Relaxed structures: Pd14CuBi

One point defect at a time was put into Pd14CuBi: Cu-on-Pd antisite (site 1 of 7); Cu-on-Pd antisite (site 2 of 7); Pd vacancy (site 3 of 7). The perfect cell has 32 atoms. Its lattice was held, and the atoms relaxed.

Pd14CuBi (Amm2), relaxed in r2SCAN:
{"group": "Amm2", "cell": {"a": 9.105, "b": 5.631, "c": 9.538}, "sites": [["Bi", "2b", 0.5, 0, 0.1547], ["Cu", "2b", 0.5, 0, 0.6563], ["Pd", "2a", 0, 0, 0.0016], ["Pd", "2a", 0, 0, 0.5027], ["Pd", "4c", 0.2448, 0, 0.3306], ["Pd", "4c", 0.2517, 0, 0.8282], ["Pd", "4d", 0, 0.2482, 0.7522], ["Pd", "4e", 0.5, 0.2482, 0.4038], ["Pd", "8f", 0.2512, 0.2459, 0.5794]]}

Pd14CuBi (Amm2), relaxed in PBEsol:
{"group": "Amm2", "cell": {"a": 9.045, "b": 5.557, "c": 9.494}, "sites": [["Bi", "2b", 0.5, 0, 0.1575], ["Cu", "2b", 0.5, 0, 0.6586], ["Pd", "2a", 0, 0, 0.5001], ["Pd", "2a", 0, 0, 0.9988], ["Pd", "4c", 0.245, 0, 0.3308], ["Pd", "4c", 0.2519, 0, 0.8282], ["Pd", "4d", 0, 0.2484, 0.7495], ["Pd", "4e", 0.5, 0.2486, 0.4069], ["Pd", "8f", 0.2502, 0.2461, 0.5792]]}

Pd14CuBi (Amm2), relaxed in r2SCAN+SOC:
{"group": "Amm2", "cell": {"a": 9.102, "b": 5.636, "c": 9.534}, "sites": [["Bi", "2b", 0.5, 0, 0.1544], ["Cu", "2b", 0.5, 0, 0.6561], ["Pd", "2a", 0, 0, 0.0017], ["Pd", "2a", 0, 0, 0.503], ["Pd", "4c", 0.2446, 0, 0.3307], ["Pd", "4c", 0.2516, 0, 0.8282], ["Pd", "4d", 0, 0.2482, 0.7524], ["Pd", "4e", 0.5, 0.2482, 0.4035], ["Pd", "8f", 0.2511, 0.2459, 0.5795]]}

A neutral Cu-on-Pd antisite (site 1 of 7) in Pd14CuBi (Amm2), 32-atom cell, relaxed in r2SCAN:
32
Lattice="0 -5.6314 0 9.1053 0 0 0 0 9.5382" pbc="T T T"
Pd 0 -2.816 0.004
Cu 0 0 0.009
Pd 2.254 -4.211 0.748
Pd 6.851 -4.211 0.748
Pd 2.254 -1.421 0.748
Pd 6.851 -1.421 0.748
Cu 4.553 -2.816 1.493
Bi 4.553 0 1.479
Pd 0 -4.23 2.365
Pd 0 -1.401 2.365
Pd 2.28 -2.816 3.122
Pd 6.826 -2.816 3.122
Pd 2.229 0 3.151
Pd 6.876 0 3.151
Pd 4.553 -4.231 3.854
Pd 4.553 -1.4 3.854
Pd 0 -2.816 4.773
Pd 0 0 4.789
Pd 2.283 -4.249 5.535
Pd 6.822 -4.249 5.535
Pd 2.283 -1.382 5.535
Pd 6.822 -1.382 5.535
Bi 4.553 -2.816 6.246
Cu 4.553 0 6.272
Pd 0 -4.242 7.203
Pd 0 -1.389 7.203
Pd 2.236 -2.816 7.921
Pd 6.87 -2.816 7.921
Pd 2.267 0 7.925
Pd 6.838 0 7.925
Pd 4.553 -4.215 8.634
Pd 4.553 -1.417 8.634

A neutral Cu-on-Pd antisite (site 1 of 7) in Pd14CuBi (Amm2), 32-atom cell, relaxed in PBEsol:
32
Lattice="0 -5.5573 0 9.0454 0 0 0 0 9.4941" pbc="T T T"
Pd 2.233 -4.155 0.743
Pd 6.812 -4.155 0.743
Pd 2.233 -1.403 0.743
Pd 6.812 -1.403 0.743
Cu 4.523 -2.779 1.505
Bi 4.523 0 1.495
Pd 0 -4.173 2.338
Pd 0 -1.384 2.338
Pd 2.268 -2.779 3.108
Pd 6.777 -2.779 3.108
Pd 2.215 0 3.137
Pd 6.83 0 3.137
Pd 4.523 -4.175 3.863
Pd 4.523 -1.383 3.863
Pd 0 -2.779 4.73
Pd 0 0 4.746
Pd 2.258 -4.192 5.506
Pd 6.787 -4.192 5.506
Pd 2.258 -1.366 5.506
Pd 6.787 -1.366 5.506
Bi 4.523 -2.779 6.241
Cu 4.523 0 6.262
Pd 0 -4.183 7.144
Pd 0 -1.374 7.144
Pd 2.221 -2.779 7.886
Pd 6.824 -2.779 7.886
Pd 2.255 0 7.885
Pd 6.791 0 7.885
Pd 4.523 -4.161 8.617
Pd 4.523 -1.396 8.617
Pd 0 -2.779 9.479
Cu 0 0 9.482

A neutral Cu-on-Pd antisite (site 1 of 7) in Pd14CuBi (Amm2), 32-atom cell, relaxed in r2SCAN+SOC:
32
Lattice="0 -5.636 0 9.102 0 0 0 0 9.5344" pbc="T T T"
Pd 0 -2.818 0.007
Cu 0 0 0.011
Pd 2.253 -4.214 0.748
Pd 6.849 -4.214 0.748
Pd 2.253 -1.422 0.748
Pd 6.849 -1.422 0.748
Cu 4.551 -2.818 1.49
Bi 4.551 0 1.474
Pd 0 -4.234 2.366
Pd 0 -1.402 2.366
Pd 2.278 -2.818 3.121
Pd 6.824 -2.818 3.121
Pd 2.227 0 3.151
Pd 6.875 0 3.151
Pd 4.551 -4.235 3.85
Pd 4.551 -1.401 3.85
Pd 0 -2.818 4.773
Pd 0 0 4.79
Pd 2.281 -4.253 5.532
Pd 6.821 -4.253 5.532
Pd 2.281 -1.383 5.532
Pd 6.821 -1.383 5.532
Bi 4.551 -2.818 6.24
Cu 4.551 0 6.267
Pd 0 -4.246 7.203
Pd 0 -1.39 7.203
Pd 2.233 -2.818 7.918
Pd 6.869 -2.818 7.918
Pd 2.267 0 7.921
Pd 6.835 0 7.921
Pd 4.551 -4.218 8.627
Pd 4.551 -1.418 8.627

A neutral Cu-on-Pd antisite (site 2 of 7) in Pd14CuBi (Amm2), 32-atom cell, relaxed in r2SCAN:
32
Lattice="0 -5.6314 0 9.1053 0 0 0 0 9.5382" pbc="T T T"
Pd 0 -2.816 0.012
Pd 0 0 0.004
Pd 2.285 -4.203 0.766
Pd 6.82 -4.203 0.766
Pd 2.285 -1.428 0.766
Pd 6.82 -1.428 0.766
Cu 4.553 -2.816 1.498
Bi 4.553 0 1.49
Pd 0 -4.218 2.427
Pd 0 -1.414 2.427
Pd 2.295 -2.816 3.131
Pd 6.81 -2.816 3.131
Pd 2.194 0 3.179
Pd 6.911 0 3.179
Pd 4.553 -4.237 3.868
Pd 4.553 -1.394 3.868
Pd 0 -2.816 4.761
Cu 0 0 4.781
Pd 2.249 -4.255 5.521
Pd 6.856 -4.255 5.521
Pd 2.249 -1.377 5.521
Pd 6.856 -1.377 5.521
Bi 4.553 -2.816 6.245
Cu 4.553 0 6.264
Pd 0 -4.252 7.127
Pd 0 -1.38 7.127
Pd 2.222 -2.816 7.915
Pd 6.883 -2.816 7.915
Pd 2.287 0 7.901
Pd 6.818 0 7.901
Pd 4.553 -4.215 8.623
Pd 4.553 -1.416 8.623

A neutral Cu-on-Pd antisite (site 2 of 7) in Pd14CuBi (Amm2), 32-atom cell, relaxed in PBEsol:
32
Lattice="0 -5.5573 0 9.0454 0 0 0 0 9.4941" pbc="T T T"
Pd 2.26 -4.148 0.759
Pd 6.785 -4.148 0.759
Pd 2.26 -1.409 0.759
Pd 6.785 -1.409 0.759
Cu 4.523 -2.779 1.509
Bi 4.523 0 1.508
Pd 0 -4.163 2.391
Pd 0 -1.394 2.391
Pd 2.28 -2.779 3.116
Pd 6.765 -2.779 3.116
Pd 2.183 0 3.163
Pd 6.862 0 3.163
Pd 4.523 -4.178 3.875
Pd 4.523 -1.379 3.875
Pd 0 -2.779 4.719
Cu 0 0 4.74
Pd 2.227 -4.197 5.492
Pd 6.818 -4.197 5.492
Pd 2.227 -1.36 5.492
Pd 6.818 -1.36 5.492
Bi 4.523 -2.779 6.241
Cu 4.523 0 6.253
Pd 0 -4.19 7.079
Pd 0 -1.367 7.079
Pd 2.211 -2.779 7.88
Pd 6.835 -2.779 7.88
Pd 2.273 0 7.863
Pd 6.773 0 7.863
Pd 4.523 -4.162 8.611
Pd 4.523 -1.395 8.611
Pd 0 -2.779 9.487
Pd 0 0 9.477

A neutral Cu-on-Pd antisite (site 2 of 7) in Pd14CuBi (Amm2), 32-atom cell, relaxed in r2SCAN+SOC:
32
Lattice="0 -5.636 0 9.102 0 0 0 0 9.5344" pbc="T T T"
Pd 0 -2.818 0.014
Pd 0 0 0.006
Pd 2.283 -4.207 0.766
Pd 6.819 -4.207 0.766
Pd 2.283 -1.429 0.766
Pd 6.819 -1.429 0.766
Cu 4.551 -2.818 1.495
Bi 4.551 0 1.486
Pd 0 -4.221 2.429
Pd 0 -1.415 2.429
Pd 2.294 -2.818 3.13
Pd 6.808 -2.818 3.13
Pd 2.192 0 3.179
Pd 6.91 0 3.179
Pd 4.551 -4.241 3.864
Pd 4.551 -1.395 3.864
Pd 0 -2.818 4.761
Cu 0 0 4.782
Pd 2.247 -4.258 5.519
Pd 6.855 -4.258 5.519
Pd 2.247 -1.378 5.519
Pd 6.855 -1.378 5.519
Bi 4.551 -2.818 6.239
Cu 4.551 0 6.259
Pd 0 -4.256 7.127
Pd 0 -1.38 7.127
Pd 2.22 -2.818 7.913
Pd 6.882 -2.818 7.913
Pd 2.286 0 7.899
Pd 6.816 0 7.899
Pd 4.551 -4.218 8.616
Pd 4.551 -1.418 8.616

A neutral Pd vacancy (site 3 of 7) in Pd14CuBi (Amm2), 32-atom cell, relaxed in r2SCAN:
31
Lattice="0 -5.6314 0 9.1053 0 0 0 0 9.5382" pbc="T T T"
Pd 9.087 -2.816 0.015
Pd 9.1 0 0.007
Pd 2.268 -4.205 0.777
Pd 6.8 -4.214 0.777
Pd 2.268 -1.427 0.777
Pd 6.8 -1.418 0.777
Cu 4.543 -2.816 1.514
Bi 4.462 0 1.55
Pd 0.057 -4.23 2.397
Pd 0.057 -1.401 2.397
Pd 2.312 -2.816 3.127
Pd 6.839 -2.816 3.129
Pd 6.901 0 3.151
Pd 4.558 -4.228 3.866
Pd 4.558 -1.403 3.866
Pd 0.026 -2.816 4.755
Pd 0.043 0 4.75
Pd 2.293 -4.268 5.461
Pd 6.828 -4.248 5.525
Pd 2.293 -1.363 5.461
Pd 6.828 -1.384 5.525
Bi 4.539 -2.816 6.277
Cu 4.547 0 6.267
Pd 9.104 -4.237 7.143
Pd 9.104 -1.394 7.143
Pd 2.22 -2.816 7.901
Pd 6.859 -2.816 7.931
Pd 2.285 0 7.876
Pd 6.802 0 7.907
Pd 4.538 -4.22 8.668
Pd 4.538 -1.412 8.668

A neutral Pd vacancy (site 3 of 7) in Pd14CuBi (Amm2), 32-atom cell, relaxed in PBEsol:
31
Lattice="0 -5.5573 0 9.0454 0 0 0 0 9.4941" pbc="T T T"
Pd 6.76 -4.159 0.772
Pd 2.241 -4.148 0.766
Pd 2.241 -1.409 0.766
Pd 6.76 -1.398 0.772
Cu 4.514 -2.779 1.527
Bi 4.415 0 1.577
Pd 0.051 -4.173 2.363
Pd 0.051 -1.384 2.363
Pd 2.299 -2.779 3.11
Pd 6.793 -2.779 3.114
Pd 6.854 0 3.136
Pd 4.533 -4.168 3.879
Pd 4.533 -1.389 3.879
Pd 0.028 -2.779 4.708
Pd 0.046 0 4.703
Pd 2.271 -4.209 5.435
Pd 2.271 -1.348 5.435
Pd 6.797 -4.192 5.497
Pd 6.797 -1.366 5.497
Bi 4.512 -2.779 6.274
Cu 4.519 0 6.257
Pd 0.002 -4.179 7.088
Pd 0.002 -1.378 7.088
Pd 2.273 0 7.838
Pd 2.209 -2.779 7.867
Pd 6.814 -2.779 7.896
Pd 6.757 0 7.87
Pd 4.509 -4.167 8.657
Pd 4.509 -1.391 8.657
Pd 9.024 -2.779 9.485
Pd 9.037 0 9.477

A neutral Pd vacancy (site 3 of 7) in Pd14CuBi (Amm2), 32-atom cell, relaxed in r2SCAN+SOC:
31
Lattice="0 -5.636 0 9.102 0 0 0 0 9.5344" pbc="T T T"
Pd 9.084 -2.818 0.019
Pd 9.097 0 0.01
Pd 2.267 -4.208 0.776
Pd 6.798 -4.217 0.777
Pd 2.267 -1.428 0.776
Pd 6.798 -1.419 0.777
Cu 4.542 -2.818 1.51
Bi 4.458 0 1.545
Pd 0.057 -4.234 2.401
Pd 0.057 -1.402 2.401
Pd 2.31 -2.818 3.126
Pd 6.838 -2.818 3.128
Pd 6.901 0 3.15
Pd 4.556 -4.233 3.861
Pd 4.556 -1.403 3.861
Pd 0.025 -2.818 4.757
Pd 0.041 0 4.754
Pd 2.291 -4.272 5.458
Pd 6.826 -4.251 5.523
Pd 2.291 -1.364 5.458
Pd 6.826 -1.385 5.523
Bi 4.536 -2.818 6.269
Cu 4.545 0 6.261
Pd 9.101 -4.241 7.144
Pd 9.101 -1.395 7.144
Pd 2.218 -2.818 7.899
Pd 6.859 -2.818 7.929
Pd 2.283 0 7.873
Pd 6.801 0 7.904
Pd 4.537 -4.223 8.66
Pd 4.537 -1.413 8.66
